Monoclinic Ti5SnAs6 from first principles

This crystal was derived from Ti5SnN6 (C2/m; itself made from TiN by substitution) by replacing N by As.

The geometry is from PBE (420 eV cutoff) under symmetry constraints. Values from the machine-learned potential SevenNet-0 and r2SCAN follow a separate relaxation.

Computing times, on virtual CPUs of a shared Intel Xeon (Granite Rapids) server
Method | k-points | One run
PBE | 8×5×8 | 3.2 min on 2 CPUs
r2SCAN | 8×5×8 | 3.1 min on 2 CPUs
SevenNet-0 | n/a | under 1 s on 1 CPU
One run is the wall time to compute the 12-atom cell from scratch, at fixed geometry with those k-points, plus any analysis of its bands, orbitals and charges, which differs between methods.

The density of states is a broadened average over interpolated bands, and can be 20% or more from the value at the Fermi level itself.

Formation energy (eV/atom): PBE gives −0.637, SevenNet-0 gives −0.722, r2SCAN gives −0.753
Volume per atom (Å³): PBE gives 18.69, SevenNet-0 gives 18.32, r2SCAN gives 18.47
Bulk modulus (GPa): SevenNet-0 gives 101
Density of states within 0.4 eV of E_F (states/eV per atom): PBE gives 0.62, r2SCAN gives 0.59

It has no band gap in PBE, and the states at the Fermi level are mainly Ti d.

At 0 K, SevenNet-0 finds it unstable, with imaginary vibration in a supercell of 48 atoms (down to 25i cm⁻¹).

The crystal is monoclinic (C2/m). Its primitive cell in POSCAR format:
Ti5SnAs6
1.0
0.696 -3.6196 0.0001
2.2185 0.4267 6.2723
-9.8847 -0.024 -0.0223
As Ti Sn
6 5 1
Direct
0.258 0.7552 0.516
0.9066 0.724 0.8132
0.586 0.7405 0.172
0.742 0.2448 0.484
0.414 0.2595 0.828
0.0934 0.276 0.1868
0.1741 0.9802 0.3483
0.8259 0.0198 0.6517
0.6763 0.5282 0.3525
0.3237 0.4718 0.6475
0 0.5 0
0.5 0 0